Relaxed structures: Cd2Sn2AsP2Sb

In Cd2Sn2AsP2Sb, every Sn atom was replaced by Ge or Pb. Each began in the structure of Cd2Sn2AsP2Sb, and the atoms and the lattice relaxed within its symmetry.

Cd2Sn2AsP2Sb (C2), relaxed in SG4 (VASP):
{"group": "C2", "cell": {"a": 13.439, "b": 6.023, "c": 6.139, "beta": 116.67}, "sites": [["As", "2b", 0, 0.2265, 0.5], ["Cd", "4c", 0.142, 0.9999, 0.8791], ["P", "4c", 0.25, 0.2349, 0.2634], ["Sb", "2a", 0, 0.7513, 0], ["Sn", "4c", 0.129, 0.4771, 0.3883]]}

Cd2Sn2AsP2Sb (C2), relaxed in B3LYP+SOC (our DFT code):
{"group": "C2", "cell": {"a": 13.73, "b": 6.188, "c": 6.267, "beta": 116.64}, "sites": [["As", "2b", 0, 0.2348, 0.5], ["Cd", "4c", 0.1381, 0.9989, 0.8766], ["P", "4c", 0.25, 0.7353, 0.7354], ["Sb", "2a", 0, 0.7427, 0], ["Sn", "4c", 0.1302, 0.4779, 0.3891]]}

Cd2Ge2AsP2Sb (C2), relaxed in PBEsol (our DFT code):
{"group": "C2", "cell": {"a": 12.748, "b": 5.846, "c": 5.99, "beta": 117.17}, "sites": [["As", "2b", 0, 0.2515, 0.5], ["Cd", "4c", 0.1411, 0.0014, 0.8797], ["Ge", "4c", 0.1313, 0.4772, 0.3917], ["P", "4c", 0.2499, 0.7349, 0.7147], ["Sb", "2a", 0, 0.7232, 0]]}

Cd2Ge2AsP2Sb (C2), relaxed in SG4 (VASP):
{"group": "C2", "cell": {"a": 12.698, "b": 5.84, "c": 6.0, "beta": 117.28}, "sites": [["As", "2b", 0, 0.2518, 0.5], ["Cd", "4c", 0.1419, 0.0018, 0.8805], ["Ge", "4c", 0.1313, 0.4771, 0.3918], ["P", "4c", 0.2498, 0.7346, 0.7125], ["Sb", "2a", 0, 0.7229, 0]]}

Cd2Ge2AsP2Sb (C2), relaxed in B3LYP+SOC (our DFT code):
{"group": "C2", "cell": {"a": 13.009, "b": 5.993, "c": 6.121, "beta": 117.17}, "sites": [["As", "2b", 0, 0.2578, 0.5], ["Cd", "4c", 0.1377, 0.0001, 0.8765], ["Ge", "4c", 0.1322, 0.4781, 0.3918], ["P", "4c", 0.2499, 0.2347, 0.2873], ["Sb", "2a", 0, 0.7179, 0]]}

Cd2Pb2AsP2Sb (C2), relaxed in PBEsol (our DFT code):
{"group": "C2", "cell": {"a": 13.855, "b": 6.092, "c": 6.203, "beta": 116.41}, "sites": [["As", "2b", 0, 0.2106, 0.5], ["Cd", "4c", 0.1431, 0.9992, 0.879], ["P", "4c", 0.25, 0.7348, 0.7495], ["Pb", "4c", 0.1268, 0.477, 0.3844], ["Sb", "2a", 0, 0.769, 0]]}

Cd2Pb2AsP2Sb (C2), relaxed in SG4 (VASP):
{"group": "C2", "cell": {"a": 13.843, "b": 6.073, "c": 6.21, "beta": 116.45}, "sites": [["As", "2b", 0, 0.21, 0.5], ["Cd", "4c", 0.1443, 0.9992, 0.8795], ["P", "4c", 0.2499, 0.2342, 0.253], ["Pb", "4c", 0.1262, 0.477, 0.3835], ["Sb", "2a", 0, 0.7708, 0]]}

Cd2Ge2AsP2Sb (C2), held on the lattice of Cd2Sn2AsP2Sb, relaxed in r2SCAN (our DFT code):
{"group": "C2", "cell": {"a": 13.509, "b": 6.085, "c": 6.18, "beta": 116.7}, "sites": [["As", "2b", 0, 0.2603, 0.5], ["Cd", "4c", 0.1365, 0.9993, 0.8746], ["Ge", "4c", 0.1328, 0.4778, 0.3924], ["P", "4c", 0.2498, 0.2349, 0.2875], ["Sb", "2a", 0, 0.7172, 0]]}

Cd2Ge2AsP2Sb (C2), held on the lattice of Cd2Sn2AsP2Sb, relaxed in PBEsol (our DFT code):
{"group": "C2", "cell": {"a": 13.468, "b": 6.032, "c": 6.133, "beta": 116.62}, "sites": [["As", "2b", 0, 0.256, 0.5], ["Cd", "4c", 0.1376, 0.9994, 0.8758], ["Ge", "4c", 0.1324, 0.4777, 0.3922], ["P", "4c", 0.2498, 0.2352, 0.2841], ["Sb", "2a", 0, 0.7211, 0]]}

Cd2Ge2AsP2Sb (C2), held on the lattice of Cd2Sn2AsP2Sb, relaxed in SG4 (VASP):
{"group": "C2", "cell": {"a": 13.44, "b": 6.023, "c": 6.14, "beta": 116.67}, "sites": [["As", "2b", 0, 0.2571, 0.5], ["Cd", "4c", 0.138, 0.9996, 0.876], ["Ge", "4c", 0.1326, 0.4776, 0.3925], ["P", "4c", 0.2498, 0.2349, 0.2861], ["Sb", "2a", 0, 0.7202, 0]]}
